Relaxed structures: AlAs

In AlAs, one Al atom in 18 was replaced by Mg or Se. All runs used one cell of 36 atoms, in which the atoms and the lattice relaxed.

Mg substituting for Al in AlAs (P63/mmc), 1 in 18, relaxed in r2SCAN:
{"group": "R-3m", "cell": {"a": 11.291, "c": 17.801}, "sites": [["Al", "3b", 0, 0, 0.5], ["Al", "6c", 0, 0, 0.1645], ["Al", "6c", 0, 0, 0.3319], ["Al", "18f", 0, 0.3318, 0], ["Al", "18g", 0, 0.3347, 0.5], ["As", "18h", 0.1079, 0.554, 0.5812], ["As", "18h", 0.1104, 0.5552, 0.9166], ["As", "18h", 0.111, 0.5555, 0.2502], ["Mg", "3a", 0, 0, 0]]}

Mg substituting for Al in AlAs (P63/mmc), 1 in 18, relaxed in PBEsol:
{"group": "R-3m", "cell": {"a": 11.226, "c": 17.914}, "sites": [["Al", "3b", 0, 0, 0.5], ["Al", "6c", 0, 0, 0.1646], ["Al", "6c", 0, 0, 0.3325], ["Al", "18f", 0, 0.3317, 0], ["Al", "18g", 0, 0.334, 0.5], ["As", "18h", 0.1077, 0.5539, 0.5811], ["As", "18h", 0.1109, 0.5554, 0.25], ["As", "18h", 0.1111, 0.5555, 0.9169], ["Mg", "3a", 0, 0, 0]]}

Se substituting for Al in AlAs (P63/mmc), 1 in 18, relaxed in r2SCAN:
{"group": "R-3m", "cell": {"a": 11.279, "c": 17.953}, "sites": [["Al", "3b", 0, 0, 0.5], ["Al", "6c", 0, 0, 0.1706], ["Al", "6c", 0, 0, 0.3337], ["Al", "18f", 0, 0.3325, 0], ["Al", "18g", 0, 0.3265, 0.5], ["As", "18h", 0.1082, 0.5541, 0.5793], ["As", "18h", 0.1095, 0.5548, 0.9178], ["As", "18h", 0.1105, 0.221, 0.5839], ["Se", "3a", 0, 0, 0]]}

Se substituting for Al in AlAs (P63/mmc), 1 in 18, relaxed in PBEsol:
{"group": "R-3m", "cell": {"a": 11.215, "c": 18.051}, "sites": [["Al", "3b", 0, 0, 0.5], ["Al", "6c", 0, 0, 0.17], ["Al", "6c", 0, 0, 0.3332], ["Al", "18f", 0, 0.332, 0], ["Al", "18g", 0, 0.3264, 0.5], ["As", "18h", 0.1087, 0.5544, 0.5794], ["As", "18h", 0.1095, 0.5547, 0.9177], ["As", "18h", 0.1103, 0.2206, 0.5842], ["Se", "3a", 0, 0, 0]]}
